Relaxed structures from a DFT study of interstitial F in ZnInGaO4 (R3m)

They can include metastable forms and reference structures, such as a clean host or a free molecule. Learned potentials proposed many of the starting structures, and made any amorphous part.

A periodic cell (FGa9In9O36Zn9, charge -1), relaxed in r2SCAN:
64
Lattice="-4.966 -8.6013 0 4.966 -8.6013 0 -1.6553 -4.7785 8.5883" pbc="T T T"
Zn -1.665 -14.293 0.044
Zn 1.646 -14.335 0.034
Zn 3.306 -11.463 0.033
Zn 1.612 -8.617 0.043
Zn 0.007 -5.74 0.031
Zn -4.934 -8.621 0.086
O -1.647 -12.35 0.505
O -3.242 -9.599 0.502
O -0.061 -9.604 0.506
O -0.019 -15.29 0.566
O 1.635 -12.413 0.554
O 3.299 -9.544 0.566
O -1.657 -6.7 0.564
O 1.664 -6.697 0.572
O 0.007 -3.82 0.564
O 0.145 -17.286 2.386
O -1.656 -14.173 2.412
O 1.513 -8.684 2.411
Ga -0.043 -15.312 2.55
O 1.655 -14.333 2.474
Ga -1.649 -12.359 2.503
Ga 1.658 -12.426 2.549
O -3.315 -11.476 2.527
O 0.011 -11.476 2.529
O 3.307 -11.47 2.475
Ga -3.251 -9.593 2.5
Ga -0.054 -9.597 2.503
Ga 3.306 -9.51 2.549
O -1.652 -8.596 2.528
Ga -1.657 -6.683 2.546
Ga 1.701 -6.717 2.548
O 0.001 -5.736 2.491
Ga -0.008 -3.827 2.546
F -1.646 -16.254 3.285
O -1.651 -18.281 4.509
O -3.405 -15.238 4.502
O 0.108 -15.235 4.51
O -4.985 -12.422 4.498
O -1.648 -12.395 4.488
O 1.666 -12.432 4.51
O -3.296 -9.568 4.487
O -0.022 -9.58 4.488
O -1.668 -6.676 4.498
In 0.005 -17.207 5.513
In -1.653 -14.327 5.495
In 1.649 -8.609 5.495
In 1.664 -14.326 5.623
In -3.311 -11.463 5.558
In -0.002 -11.468 5.582
In 3.306 -11.482 5.623
In -1.66 -8.605 5.556
In -0.016 -5.726 5.583
O -1.655 -16.248 6.531
O -3.301 -13.365 6.591
O -0.024 -13.376 6.643
O -4.954 -10.503 6.641
O -1.662 -10.509 6.643
O 1.639 -10.494 6.644
O -3.314 -7.662 6.64
O -0.009 -7.662 6.591
O -1.65 -4.782 6.674
Zn -1.647 -16.253 8.503
Zn -3.302 -13.366 8.544
Zn -0.009 -7.663 8.545

A periodic cell (FGa9In9O36Zn9, charge +1, atomic moments summing to 1.8 μB), relaxed in r2SCAN:
64
Lattice="-4.966 -8.6013 0 4.966 -8.6013 0 -1.6553 -4.7785 8.5883" pbc="T T T"
Zn 0.012 -11.478 0.158
O 1.686 -12.411 0.545
O 3.345 -9.577 0.548
O -3.329 -9.536 0.534
O -1.638 -6.711 0.517
O -0.007 -3.818 0.54
O 0.032 -15.331 0.561
O -1.634 -12.635 0.601
O 0.036 -9.542 0.56
O 1.664 -6.714 0.554
O -3.275 -11.496 2.392
O 0 -11.474 2.432
Ga 0.034 -15.297 2.509
O 1.68 -14.328 2.467
Ga 1.684 -12.423 2.523
Ga -3.283 -9.582 2.456
Ga 3.321 -9.551 2.525
Ga 0.026 -9.546 2.534
O -1.634 -8.608 2.51
O 1.679 -8.603 2.489
Ga -1.634 -6.689 2.479
Ga 1.676 -6.711 2.536
O 0.041 -5.742 2.509
Ga 0.021 -3.823 2.509
O 0.023 -17.22 2.601
O -1.643 -14.353 2.565
Ga -1.648 -12.441 2.579
O 3.334 -11.452 2.572
O -3.243 -9.665 4.399
O -1.644 -6.676 4.427
O -1.687 -18.072 4.528
O -3.256 -15.339 4.548
O 0.026 -15.268 4.454
O -4.914 -12.409 4.458
O -1.632 -12.375 4.476
O 1.645 -12.413 4.463
O 0.034 -9.568 4.47
In 0.117 -17.252 5.332
In -1.68 -8.634 5.424
In -1.608 -14.272 5.467
In 1.68 -14.332 5.536
In 3.327 -11.444 5.484
In -0.002 -5.712 5.512
In -3.294 -11.478 5.605
In 0.023 -11.457 5.571
In 1.603 -8.593 5.632
O -3.294 -7.677 6.522
F -1.159 -16.141 6.647
O -3.274 -13.392 6.57
O 0.016 -13.376 6.6
O -4.959 -10.475 6.572
O -1.634 -10.499 6.603
O 1.682 -10.499 6.607
O -0.226 -7.62 6.564
O -1.646 -4.741 6.568
O -3.245 -15.933 7.567
Zn -3.291 -13.428 8.539
Zn 1.677 -10.665 8.543
Zn -3.297 -7.649 8.488
Zn -1.651 -4.793 8.522
Zn 0.028 -13.401 8.573
Zn -4.947 -10.508 8.55
Zn -1.635 -10.517 8.569
Zn -0.01 -7.666 8.568

A periodic cell (FGa9In9O36Zn9, atomic moments summing to 0.9 μB), relaxed in r2SCAN:
64
Lattice="-4.966 -8.6013 0 4.966 -8.6013 0 -1.6553 -4.7785 8.5883" pbc="T T T"
Zn 0.026 -11.46 0.135
O 1.702 -12.4 0.542
O -3.332 -9.519 0.545
O -1.637 -6.725 0.507
O -0.004 -3.824 0.544
O 0.025 -15.343 0.558
O -1.626 -12.645 0.627
O 3.352 -9.586 0.556
O 0.061 -9.5 0.611
O 1.657 -6.71 0.561
O 1.667 -14.317 2.422
O -3.278 -11.498 2.406
Ga 0.027 -15.293 2.503
Ga 1.681 -12.414 2.515
O 0.006 -11.467 2.453
Ga -3.282 -9.59 2.452
Ga 0.039 -9.538 2.549
Ga 3.317 -9.548 2.544
O -1.639 -8.608 2.54
O 1.698 -8.593 2.501
Ga -1.644 -6.685 2.461
Ga 1.673 -6.711 2.549
O 0.039 -5.747 2.508
Ga 0.024 -3.827 2.503
O 0.021 -17.223 2.626
O -1.649 -14.375 2.578
Ga -1.643 -12.455 2.553
O 3.338 -11.447 2.589
O 0.035 -15.254 4.436
O -3.248 -9.684 4.395
O -1.685 -6.642 4.388
O -4.925 -12.425 4.462
O -1.636 -12.394 4.463
O 1.645 -12.42 4.459
O 0.054 -9.572 4.473
O -1.71 -18.064 4.553
O -3.263 -15.339 4.557
In 0.118 -17.256 5.304
In -1.687 -8.627 5.39
In -1.614 -14.287 5.48
In 1.673 -14.337 5.538
In 0.016 -11.457 5.55
In 3.318 -11.441 5.485
In -0.027 -5.748 5.521
In -3.298 -11.493 5.599
In 1.568 -8.556 5.745
O -3.304 -7.681 6.505
O -0.309 -7.634 6.521
F -1.053 -16.117 6.623
O -3.288 -13.395 6.569
O 0.013 -13.37 6.603
O -4.96 -10.482 6.571
O -1.644 -10.518 6.589
O 1.67 -10.52 6.619
O -1.659 -4.737 6.57
O -3.16 -15.892 7.582
Zn -3.271 -13.473 8.536
Zn -3.277 -7.659 8.465
Zn 0.022 -7.649 8.51
Zn -1.653 -4.799 8.52
Zn 0.038 -13.394 8.581
Zn 1.666 -10.648 8.558
Zn -4.951 -10.504 8.553
Zn -1.636 -10.512 8.553

A periodic cell (FGa9In9O36Zn9, charge +1, atomic moments summing to 1.8 μB), relaxed in r2SCAN:
64
Lattice="-4.966 -8.6013 0 4.966 -8.6013 0 -1.6553 -4.7785 8.5883" pbc="T T T"
Zn -0.031 -11.401 0.034
Zn 1.646 -8.58 0.008
Zn -3.301 -5.722 0.014
Zn 3.26 -5.717 0.024
O -0.033 -9.514 0.538
O -1.678 -6.665 0.539
O 1.624 -6.659 0.538
O -0.009 -15.476 0.61
O -1.863 -12.298 0.604
O 1.837 -12.302 0.61
O -3.337 -9.539 0.565
O 3.3 -9.537 0.57
O -0.017 -3.789 0.567
O -1.654 -14.303 2.423
O 1.62 -14.296 2.432
O -0.015 -11.461 2.407
O -0.026 -17.198 2.55
Ga -3.331 -9.528 2.548
Ga -0.019 -9.532 2.526
O -1.675 -8.573 2.486
O 1.641 -8.578 2.461
Ga -1.679 -6.659 2.522
Ga 1.642 -6.663 2.525
O -0.016 -5.71 2.475
Ga -0.019 -3.798 2.548
Ga -0.016 -15.284 2.575
Ga -1.693 -12.388 2.554
Ga 1.656 -12.385 2.572
O -3.348 -11.43 2.586
O 3.31 -11.425 2.56
Ga 3.287 -9.529 2.568
O -1.689 -6.651 4.449
O -1.685 -18.122 4.518
O -3.314 -15.271 4.457
O -0.019 -15.261 4.489
O -5.002 -12.412 4.484
O -1.65 -12.408 4.478
O 1.629 -12.397 4.488
O -3.331 -9.508 4.486
O -0.006 -9.544 4.454
In 1.631 -14.303 5.545
In -3.327 -11.442 5.52
In -1.674 -8.576 5.504
In -0.016 -5.706 5.51
In -0.024 -17.181 5.594
In -1.676 -14.299 5.571
In -0.026 -11.443 5.576
In 3.293 -11.435 5.584
In 1.639 -8.577 5.583
O -1.679 -16.159 6.621
O -3.343 -13.352 6.599
O -0.013 -13.356 6.631
O -4.931 -10.519 6.608
O -1.681 -10.471 6.602
O 1.586 -10.511 6.618
O -3.31 -7.604 6.599
O -0.042 -7.606 6.58
O -1.676 -4.771 6.6
F -1.657 -18.132 8.293
Zn -3.24 -7.569 8.533
Zn -0.102 -7.575 8.521
Zn -1.676 -4.849 8.534
Zn -3.348 -13.351 8.557
Zn -1.68 -10.477 8.562

A periodic cell (FGa9In9O36Zn9, charge +1, atomic moments summing to 1.8 μB), relaxed in r2SCAN:
64
Lattice="-4.966 -8.6013 0 4.966 -8.6013 0 -1.6553 -4.7785 8.5883" pbc="T T T"
Zn -1.66 -14.371 0.132
O -1.688 -12.412 0.523
O 1.635 -12.436 0.546
O -3.334 -9.589 0.531
O -0.015 -9.581 0.503
O 3.282 -9.582 0.535
O -1.703 -6.676 0.53
O 1.624 -6.719 0.522
O -0.011 -3.851 0.491
O 0.039 -15.454 0.592
O -1.649 -14.364 2.381
O -1.673 -8.603 2.442
O -0.043 -17.215 2.544
O 1.622 -14.319 2.544
Ga -1.684 -12.433 2.453
Ga 1.643 -12.414 2.504
O -3.336 -11.479 2.499
O -0.022 -11.483 2.526
O 3.304 -11.481 2.491
Ga -3.329 -9.565 2.485
Ga -0.022 -9.562 2.461
Ga 3.28 -9.58 2.506
O 1.644 -8.618 2.507
Ga -1.681 -6.692 2.497
Ga 1.628 -6.704 2.481
O -0.022 -5.749 2.468
Ga -0.014 -3.846 2.452
Ga -0.005 -15.304 2.583
O -3.309 -15.254 4.415
O -1.704 -12.52 4.386
O -4.976 -12.445 4.424
O -0.023 -9.551 4.421
O -3.322 -9.543 4.423
O -1.684 -6.69 4.447
O -1.723 -18.211 4.522
O -0.037 -15.276 4.486
O 1.663 -12.338 4.512
In -3.292 -11.506 5.413
In -0.112 -11.503 5.367
In 1.606 -8.542 5.438
In -0.012 -17.19 5.515
In 1.64 -14.319 5.527
In 3.378 -11.497 5.518
In -1.684 -8.606 5.534
In -0.019 -5.737 5.499
In -1.685 -14.348 5.591
O -1.713 -10.555 6.516
O -4.765 -10.49 6.539
O -0.02 -7.62 6.545
O -1.706 -16.258 6.557
O -3.343 -13.378 6.578
O -0.017 -13.342 6.56
O -3.335 -7.628 6.58
O -1.668 -4.764 6.576
F 0.983 -10.277 6.731
O -1.789 -18.885 7.412
Zn -0.013 -19.116 8.524
Zn -1.672 -16.284 8.525
Zn 1.63 -16.276 8.547
Zn -0.014 -13.397 8.53
Zn -1.682 -10.549 8.49
Zn -0.02 -7.666 8.508
Zn -1.676 -4.897 8.523
Zn -3.341 -13.374 8.552

A periodic cell (FGa9In9O36Zn9, charge +1, atomic moments summing to 1.8 μB), relaxed in r2SCAN:
64
Lattice="-4.966 -8.6013 0 4.966 -8.6013 0 -1.6553 -4.7785 8.5883" pbc="T T T"
Zn -1.632 -8.616 0.154
O 0.009 -15.295 0.508
O -1.626 -12.447 0.529
O 1.683 -12.423 0.522
O 3.306 -9.561 0.542
O 1.674 -6.706 0.53
O 0.016 -3.856 0.538
O -3.317 -9.693 0.551
O 0.05 -9.568 0.558
O -1.626 -6.667 0.551
O 0.043 -17.227 2.439
Ga 0.034 -15.314 2.445
O -1.648 -8.617 2.421
O -1.622 -14.353 2.519
O 1.675 -14.338 2.484
Ga -1.617 -12.434 2.489
Ga 1.694 -12.423 2.479
O -3.284 -11.47 2.502
O 0.03 -11.48 2.491
O 3.372 -11.481 2.516
Ga 0.046 -9.569 2.514
Ga 3.341 -9.562 2.501
Ga -1.637 -6.683 2.493
Ga 1.685 -6.688 2.497
O 0.032 -5.743 2.54
Ga 0.04 -3.84 2.507
Ga -3.296 -9.57 2.567
O 1.693 -8.581 2.554
O 0.062 -15.367 4.396
O -1.644 -12.428 4.443
O 1.698 -12.416 4.424
O 0.016 -9.544 4.448
O -1.649 -6.724 4.435
O -1.605 -18.147 4.455
O -3.291 -15.204 4.52
O -4.881 -12.461 4.527
O -3.273 -9.535 4.463
In -1.528 -14.373 5.394
In 1.648 -14.364 5.436
In 0.039 -11.473 5.512
In -3.257 -11.42 5.5
In 3.334 -11.448 5.513
In 1.689 -8.585 5.507
In -0.057 -5.772 5.478
In 0.028 -17.209 5.568
In -1.627 -8.606 5.557
O 0.075 -13.405 6.523
O -1.631 -16.209 6.571
O -4.918 -10.503 6.569
O -1.613 -10.495 6.572
O 1.678 -10.489 6.565
O -3.281 -7.64 6.582
O 0.025 -7.632 6.572
O -1.83 -4.753 6.562
F -2.568 -13.111 6.789
O -4.776 -13.163 7.344
Zn -1.631 -16.245 8.545
Zn 0.012 -13.387 8.491
Zn -4.947 -10.52 8.541
Zn -1.632 -10.543 8.534
Zn 1.666 -10.53 8.527
Zn 0.015 -7.753 8.524
Zn -3.283 -7.642 8.548
Zn -1.665 -4.794 8.55

A periodic cell (FGa25In25O100Zn25, charge -1), relaxed in r2SCAN:
176
Lattice="-8.2766 -4.7785 8.5883 0 9.557 8.5883 -8.2766 4.7785 -8.5883" pbc="T T T"
Ga -9.934 3.82 -6.094
Ga -6.624 3.843 -6.067
O -8.281 4.774 -6.092
Ga -8.258 6.675 -6.068
O -9.929 3.824 -4.141
O -6.614 3.843 -4.113
O -8.255 6.684 -4.113
In -13.242 1.912 -3.067
In -9.934 1.912 -3.081
In -6.617 1.917 -3.054
In -3.312 1.918 -3.054
In -11.587 4.776 -3.081
In -9.924 7.645 -3.054
In -8.271 10.508 -3.055
In -8.273 4.78 -3.035
In -4.964 4.787 -3.005
In -6.613 7.642 -3.008
O -11.587 2.866 -2.009
O -8.285 2.851 -2.011
O -4.964 2.875 -1.969
O -9.949 5.734 -2.011
O -6.631 5.728 -1.952
O -8.268 8.599 -1.971
Zn -8.301 2.83 -0.044
Zn -11.592 2.864 -0.035
Zn -4.963 2.887 0.006
Zn -9.975 5.731 -0.044
Zn -6.671 5.705 0.042
Zn -8.256 8.592 0.004
O -13.242 1.912 0.541
O -9.956 1.896 0.54
O -6.631 1.909 0.53
O -3.295 1.909 0.53
O -8.374 4.722 0.479
O -11.612 4.764 0.54
O -9.937 7.637 0.529
O -8.27 10.525 0.529
O -4.966 4.799 0.555
O -6.601 7.636 0.554
O -6.798 5.631 2.393
O -3.131 5.631 2.386
O -4.965 8.806 2.394
Ga -8.27 -0.959 2.495
Ga -4.964 -0.96 2.487
Ga -11.58 -0.935 2.521
O -13.24 0.008 2.501
O -9.923 -0.004 2.495
O -6.615 -0.004 2.476
O -3.312 -0.004 2.476
Ga -13.241 1.912 2.526
Ga -9.946 1.897 2.521
Ga -6.615 1.916 2.502
Ga -3.312 1.916 2.502
O -8.299 2.828 2.493
O -1.629 2.827 2.494
O -14.889 2.864 2.502
O -11.591 2.863 2.5
O -4.963 2.864 2.452
Ga -8.369 4.724 2.479
Ga -1.559 4.723 2.48
Ga -14.875 4.773 2.521
Ga -11.605 4.772 2.521
Ga -4.965 4.824 2.516
O -13.239 5.742 2.495
O -9.975 5.732 2.493
Ga -9.922 7.646 2.501
Ga -6.578 7.622 2.515
Ga -3.351 7.622 2.517
Ga -13.24 7.651 2.494
O -11.585 8.606 2.473
O -8.275 8.601 2.452
Ga -11.588 10.514 2.487
Ga -8.272 10.506 2.501
Ga -4.964 10.621 2.479
O -9.934 11.466 2.474
O -6.641 11.508 2.492
F -4.965 6.688 3.155
O -8.279 -0.953 4.447
O -4.966 -0.96 4.443
O -6.623 1.906 4.448
O -3.308 1.905 4.449
O -13.241 7.645 4.446
O -9.938 7.647 4.448
O -11.59 10.515 4.442
O -8.28 10.517 4.448
O -11.591 -0.935 4.476
O -13.24 1.912 4.488
O -9.951 1.906 4.476
O -4.963 4.682 4.472
O -14.882 4.766 4.475
O -11.601 4.764 4.476
O -8.319 4.754 4.464
O -1.612 4.755 4.463
O -6.703 7.693 4.471
O -3.226 7.691 4.473
O -4.965 10.563 4.463
In -8.273 -2.865 5.507
In -6.62 -0.002 5.507
In -4.965 2.846 5.549
In -8.283 2.867 5.535
In -9.935 5.729 5.535
In -6.627 5.73 5.469
In -3.302 5.729 5.474
In -14.894 8.604 5.508
In -11.588 8.603 5.507
In -8.294 8.611 5.548
In -4.965 8.609 5.469
In -1.636 8.612 5.548
In -9.934 0.002 5.555
In -11.593 2.863 5.585
In -13.241 5.733 5.553
O -4.966 6.69 6.529
O -9.92 -1.927 6.577
O -6.62 -1.912 6.579
O -11.575 0.949 6.643
O -4.966 0.94 6.585
O -8.257 0.955 6.577
O -13.242 3.837 6.637
O -9.938 3.819 6.621
O -6.629 3.827 6.587
O -3.301 3.826 6.587
O -14.904 6.708 6.577
O -11.578 6.707 6.577
O -8.277 6.68 6.587
O -1.652 6.681 6.586
O -13.241 9.558 6.579
O -9.944 9.564 6.585
O -6.612 9.561 6.586
O -3.316 9.562 6.585
Zn -9.904 -1.949 8.544
Zn -8.231 0.952 8.544
Zn -6.627 3.825 8.548
Zn -3.306 3.825 8.549
Zn -14.915 6.731 8.544
Zn -11.567 6.73 8.545
Zn -8.276 6.683 8.548
Zn -4.967 6.69 8.504
Zn -1.654 6.684 8.547
Zn -6.616 9.559 8.547
Zn -3.314 9.56 8.546
Zn -6.613 -1.914 8.551
Zn -11.533 0.925 8.639
Zn -4.965 0.953 8.554
Zn -9.95 3.811 8.596
Zn -13.242 3.883 8.63
Zn -13.241 9.565 8.552
Zn -9.933 9.558 8.555
O -8.248 -2.882 9.129
O -9.828 -0.06 9.067
O -6.594 -0.015 9.129
O -11.607 2.859 9.145
O -8.269 2.857 9.12
O -4.966 2.866 9.111
O -9.936 5.745 9.12
O -6.612 5.739 9.107
O -3.32 5.74 9.105
O -13.241 5.849 9.068
O -14.896 8.632 9.128
O -11.586 8.631 9.129
O -8.277 8.601 9.112
O -4.965 8.59 9.106
O -1.652 8.603 9.11
O -9.929 3.823 11.042
O -8.229 0.953 11.083
Ga -8.281 2.868 11.091
O -6.617 3.827 11.063
Ga -9.933 5.728 11.091
Ga -6.616 5.736 11.076
O -11.565 6.73 11.082
O -8.269 6.688 11.064
O -4.963 6.69 11.069
O -8.269 2.869 13.037
O -9.927 5.739 13.036
O -6.617 5.737 13.031
O -8.261 4.787 15.173
Zn -8.273 4.78 17.142

A periodic cell (FGa9In9O36Zn9, charge -1), relaxed in r2SCAN:
64
Lattice="-4.966 -8.6013 0 4.966 -8.6013 0 -1.6553 -4.7785 8.5883" pbc="T T T"
Zn -4.947 -8.584 0.006
Zn -3.316 -5.761 0.005
O -1.645 -12.42 0.545
O 1.657 -6.701 0.546
O -0.006 -3.817 0.539
O -0.007 -15.287 0.563
O 1.653 -12.509 0.618
O -3.31 -9.566 0.563
O -0.078 -9.508 0.602
O 3.378 -9.51 0.618
O -1.647 -6.685 0.563
O 0.027 -17.177 2.539
O 1.648 -14.371 2.544
O -1.64 -14.343 2.486
Ga 1.663 -12.45 2.539
Ga -1.652 -12.432 2.509
O -3.309 -11.473 2.489
O 0.007 -11.471 2.531
O 3.316 -11.47 2.506
Ga -3.318 -9.561 2.535
Ga -0.012 -9.55 2.499
Ga 3.338 -9.549 2.54
O 1.66 -8.603 2.539
Ga -1.653 -6.679 2.535
Ga 1.664 -6.686 2.509
O 0.006 -5.73 2.485
Ga 0 -3.82 2.507
Ga 0.001 -15.291 2.557
O -1.678 -8.587 2.571
O 0 -9.558 4.441
O -1.619 -18.174 4.469
O -3.305 -15.255 4.451
O -0.007 -15.287 4.536
O -4.961 -12.426 4.469
O -1.678 -12.446 4.452
O 1.688 -12.445 4.468
O -3.337 -9.587 4.474
O -1.639 -6.65 4.472
In -3.305 -11.471 5.537
In 3.315 -11.469 5.542
In 0.001 -11.445 5.472
In -1.635 -8.611 5.476
In 1.636 -8.61 5.467
In 0.007 -5.736 5.539
In 0.003 -17.183 5.631
In -1.642 -14.345 5.625
In 1.646 -14.347 5.624
O -1.809 -16.331 6.551
O -3.32 -13.372 6.62
O 0 -13.208 6.55
O -4.964 -10.524 6.625
O -1.65 -10.513 6.579
O 1.653 -10.509 6.576
O -3.161 -7.728 6.554
O 0.004 -7.648 6.579
O -1.643 -4.771 6.625
F -0.004 -15.294 7.638
Zn 0.006 -13.417 8.547
Zn -1.646 -10.507 8.546
Zn 1.655 -10.513 8.545
Zn 0.001 -7.655 8.545
Zn -1.625 -16.235 8.55
Zn 1.617 -16.226 8.562
Zn -3.346 -13.358 8.585

A periodic cell (FGa25In25O100Zn25, charge -1), relaxed in r2SCAN:
176
Lattice="-8.2766 -4.7785 8.5883 0 9.557 8.5883 -8.2766 4.7785 -8.5883" pbc="T T T"
Ga -6.615 3.825 -6.051
Ga -8.273 6.696 -6.051
Ga -9.917 3.832 -6.041
O -8.246 4.797 -6.025
O -9.926 3.827 -4.092
O -6.611 3.822 -4.097
O -8.275 6.704 -4.097
In -3.314 1.955 -3.095
In -8.242 10.493 -3.094
In -13.248 1.911 -3.04
In -9.932 1.911 -3.035
In -6.617 1.908 -3.029
In -11.591 4.783 -3.04
In -8.274 4.783 -3.036
In -4.974 4.789 -3.016
In -6.619 7.639 -3.016
In -9.935 7.656 -3.029
O -11.592 2.868 -1.976
O -8.278 2.869 -1.972
O -4.974 2.89 -1.972
O -9.935 5.736 -1.973
O -6.627 5.734 -1.957
O -8.263 8.588 -1.971
Zn -16.528 0.017 0.015
Zn -6.65 0.016 0.015
Zn -11.589 2.868 -0.011
Zn -8.281 2.871 -0.007
Zn -4.956 2.85 -0.003
Zn -1.668 2.851 -0.004
Zn -9.933 5.731 -0.008
Zn -6.618 5.738 0.012
Zn -3.312 5.737 0.015
Zn -11.59 8.571 0.016
Zn -8.289 8.621 -0.003
Zn -4.968 8.603 0.014
Zn -6.643 11.47 -0.004
O -13.242 1.914 0.561
O -9.937 1.913 0.561
O -6.632 1.927 0.568
O -3.311 1.889 0.567
O -11.59 4.776 0.561
O -8.278 4.78 0.562
O -4.967 4.772 0.569
O -9.925 7.631 0.567
O -6.63 7.651 0.569
O -8.296 10.526 0.566
Ga -11.588 -0.95 2.526
Ga -8.284 -0.954 2.537
Ga -4.981 -0.947 2.543
O -13.238 0.007 2.516
O -9.937 0.006 2.514
Ga -13.242 1.913 2.533
Ga -9.934 1.913 2.533
Ga -6.626 1.917 2.537
Ga -3.311 1.899 2.53
O -14.891 2.869 2.516
O -11.587 2.868 2.519
O -8.285 2.869 2.515
O -4.967 2.858 2.511
O -1.656 2.858 2.511
Ga -14.895 4.777 2.526
Ga -11.588 4.778 2.533
Ga -8.282 4.776 2.527
Ga -4.96 4.773 2.54
Ga -1.663 4.773 2.54
O -13.241 5.727 2.515
O -9.935 5.727 2.516
O -6.626 5.732 2.53
O -3.312 5.745 2.508
Ga -13.246 7.639 2.537
Ga -9.931 7.639 2.536
Ga -6.625 7.655 2.539
O -8.286 8.607 2.511
O -4.96 8.597 2.507
Ga -11.588 10.495 2.546
Ga -8.289 10.52 2.53
Ga -4.976 10.511 2.539
O -9.939 11.472 2.543
O -6.631 11.473 2.511
O -6.653 0.018 2.563
O -3.311 -0.006 2.556
Ga -3.312 7.646 2.556
O -11.588 8.565 2.563
O -8.292 -0.958 4.491
O -4.978 -0.95 4.493
O -11.589 -0.924 4.478
O -13.243 1.914 4.489
O -9.937 1.914 4.489
O -6.628 1.925 4.491
O -3.313 1.917 4.49
O -14.874 4.765 4.477
O -11.59 4.777 4.489
O -8.307 4.764 4.478
O -4.948 4.764 4.475
O -1.678 4.765 4.474
O -13.255 7.637 4.49
O -9.927 7.637 4.491
O -3.314 7.647 4.529
O -6.629 7.673 4.474
O -11.589 10.505 4.495
O -8.278 10.513 4.488
O -4.993 10.504 4.474
In -6.663 5.714 5.493
In -8.286 -2.871 5.56
In -9.929 0.01 5.572
In -6.629 0.004 5.552
In -11.59 2.868 5.567
In -8.284 2.859 5.573
In -4.968 2.876 5.561
In -13.235 5.736 5.572
In -9.946 5.736 5.573
In -3.313 5.758 5.637
In -14.908 8.6 5.559
In -11.591 8.596 5.551
In -8.273 8.599 5.559
In -4.951 8.591 5.636
In -1.677 8.592 5.635
O -9.929 -1.89 6.616
O -6.626 -1.911 6.616
O -11.589 0.961 6.63
O -8.276 0.954 6.632
O -4.97 0.957 6.617
O -13.241 3.823 6.63
O -9.939 3.822 6.631
O -6.64 3.808 6.618
O -3.312 3.824 6.635
O -5.125 6.603 6.562
O -1.503 6.602 6.563
O -14.879 6.687 6.616
O -11.591 6.696 6.632
O -8.302 6.686 6.617
O -13.246 9.558 6.615
O -9.936 9.557 6.617
O -6.626 9.559 6.633
O -3.315 9.735 6.561
F -3.313 7.646 7.658
Zn -6.62 -1.908 8.58
Zn -8.284 0.96 8.601
Zn -4.97 0.953 8.581
Zn -9.935 3.824 8.603
Zn -6.615 3.842 8.585
Zn -11.589 6.685 8.6
Zn -8.259 6.69 8.585
Zn -4.928 6.713 8.571
Zn -1.697 6.715 8.574
Zn -3.311 9.512 8.568
Zn -13.241 9.559 8.58
Zn -9.937 9.558 8.582
O -8.269 -2.85 9.156
O -9.934 -0.007 9.158
O -6.625 0.001 9.15
O -11.589 2.869 9.156
O -8.273 2.872 9.158
O -4.978 2.853 9.156
O -3.313 5.643 9.221
O -13.252 5.74 9.157
O -9.928 5.74 9.158
O -6.604 5.747 9.156
O -14.882 8.604 9.155
O -11.59 8.601 9.15
O -8.296 8.602 9.156
O -5.046 8.65 9.22
O -1.579 8.651 9.222
O -8.274 0.954 11.117
Ga -8.276 2.876 11.128
O -9.942 3.818 11.096
O -6.614 3.828 11.098
Ga -9.925 5.732 11.128
Ga -6.611 5.741 11.118
O -11.588 6.694 11.117
O -8.269 6.695 11.098
O -4.961 6.693 11.139
O -8.275 2.895 13.062
O -9.91 5.726 13.062
O -6.628 5.734 13.076
O -8.278 4.78 15.222

A periodic cell (FGa9In9O36Zn9, charge -1), relaxed in r2SCAN:
64
Lattice="-4.966 -8.6013 0 4.966 -8.6013 0 -1.6553 -4.7785 8.5883" pbc="T T T"
Zn -1.646 -14.328 0.015
Zn 1.651 -8.613 0.015
Zn -0.037 -5.715 0.015
O 0.072 -15.256 0.504
O -1.651 -12.399 0.53
O 1.645 -12.419 0.548
O -3.3 -9.566 0.53
O -0.02 -9.575 0.53
O 3.316 -9.64 0.504
O -1.674 -6.699 0.55
O 1.595 -6.656 0.504
O -0.005 -3.805 0.55
F 3.318 -7.651 1.817
Ga -0.037 -15.314 2.489
O 1.655 -14.331 2.519
Ga -1.65 -12.36 2.541
Ga 1.653 -12.423 2.528
O -3.311 -11.476 2.497
O 0.005 -11.472 2.502
O 3.306 -11.471 2.521
Ga -3.252 -9.591 2.53
Ga -0.053 -9.595 2.541
Ga 3.312 -9.514 2.489
O -1.649 -8.598 2.498
Ga -1.66 -6.686 2.52
Ga 1.7 -6.716 2.489
O 0 -5.735 2.499
Ga -0.007 -3.821 2.52
O 0.151 -17.289 2.622
O -1.654 -14.165 2.601
O 1.508 -8.688 2.599
O -1.665 -18.161 4.451
O -3.312 -15.292 4.453
O -0.002 -15.282 4.452
O -4.964 -12.422 4.474
O -1.648 -12.354 4.528
O 1.643 -12.418 4.49
O -3.242 -9.598 4.507
O -0.056 -9.6 4.527
O -1.657 -6.693 4.473
In 0.01 -17.209 5.448
In -1.656 -14.322 5.485
In 1.648 -14.334 5.534
In 3.306 -11.462 5.533
In 1.643 -8.608 5.486
In -0.001 -5.735 5.521
In -3.308 -11.464 5.573
In -0.007 -11.465 5.618
In -1.658 -8.607 5.571
O -1.652 -16.248 6.554
O -3.317 -13.388 6.591
O -0.005 -13.397 6.621
O -4.973 -10.492 6.579
O 1.668 -10.499 6.621
O -3.331 -7.65 6.579
O 0.003 -7.636 6.592
O -1.657 -4.777 6.602
O -1.675 -10.501 6.659
Zn -1.657 -16.247 8.52
Zn -4.943 -10.484 8.545
Zn -3.326 -7.682 8.544
Zn -3.309 -13.387 8.559
Zn 0.005 -7.647 8.56
Zn -1.656 -4.78 8.584
